Tetragonal Cs2TlVSe4 from first principles

The starting structure is a calculated one from the Open Quantum Materials Database.

Method
We optimised the atoms and lattice with plane-wave r2SCAN in our DFT code, keeping the symmetry. We then ran G0W0@r2SCAN (VASP) and PBEsol+U (VASP; U = 3.1 eV on V d) on the result. For comparison we relaxed it with PBEsol (our DFT code).

Computing times, on virtual CPUs of a shared AMD EPYC server
Method | k-points | One run
r2SCAN (our DFT code) | 5×5×5 | 66 s on 1 CPU
PBEsol (our DFT code) | 5×5×5 | 33 s on 1 CPU
PBEsol+U (VASP) | 5×5×5 | not given
mBEEF (VASP) | 5×5×5 | not given
mBJ (VASP) | 5×5×5 | not given
HSE06 (our DFT code) | 3×3×3 | 37 s on 2 CPUs
DD-r2SCANH (our DFT code) | 3×3×3 | 77 s on 2 CPUs
G0W0@r2SCAN (VASP) | 4×4×4 | not given
evGW0@PBEsol (VASP) | 2×2×2 | not given
PBEsol+DMFT (w2dynamics) | 6×6×6 | not given
One run is the wall time to compute the 8-atom cell from scratch, at fixed geometry with those k-points, plus any analysis of its bands, orbitals and charges, which differs between methods. One run of DD-r2SCANH (our DFT code) leaves out the run for its permittivity. DMFT's k-points and times are for primitive cells, which can have fewer atoms, and one run covers its bands and all the iterations of its loop.

The G0W0@r2SCAN gap is rough, as its basis and k-mesh aren't fully converged. Spin-orbit coupling is left out of the properties listed below, though the crystal holds Tl.

Structure
The crystal is tetragonal (I-42m). Its primitive cell in POSCAR format:
Cs2TlVSe4
1.0
-4.3022 4.3022 3.8925
4.3022 -4.3022 3.8925
4.3022 4.3022 -3.8925
V Se Cs Tl
1 4 2 1
Direct
0.5 0.5 0
0.4706 0.172 0
0.828 0.828 0.2986
0.172 0.4706 0
0.5294 0.5294 0.7014
0 0.5 0.5
0.5 0 0.5
0 0 0

Tl has 4 Se at 3.09 Å.

Properties
Property | r2SCAN | G0W0@r2SCAN | PBEsol | PBEsol+U
Band gap (eV) | 1.86 | 3.13 | 1.49 | 1.82
Formation energy (eV/atom) | −1.077 | n/a | −0.870 | n/a
Volume per atom (Å³) | 36.02 | n/a | 33.97 | n/a
Mean static permittivity | 11.5 | n/a | 12.4 | n/a
Harmonic-mean electron mass (m_e) | 1.473 | n/a | 1.277 | 1.354
Mean electronic permittivity | 5.11 | n/a | 5.99 | 5.49
Highest TO phonon at Γ (cm⁻¹) | 380 | n/a | 381 | n/a

In r2SCAN the conduction edge is mainly V d. The self-consistent evGW0@PBEsol in the program VASP gives a band gap of 3.53 eV. Dynamical mean-field theory (PBEsol+DMFT in w2dynamics; U = 4.9 eV and J = 0.64 eV on V d; a static U of 3 eV on Se p) describes the paramagnet at 600 K. Such results depend on U and J, and a gap is typically 0.6 eV off. The paramagnet is an insulator, whose states are 9% V d just below the gap and 68% just above. It has a gap of about 1.5 eV and no large unscreened d moment.

Stability
At 0 K, r2SCAN finds no imaginary vibration at the zone centre, though PBEsol finds almost no stiffness against one strain.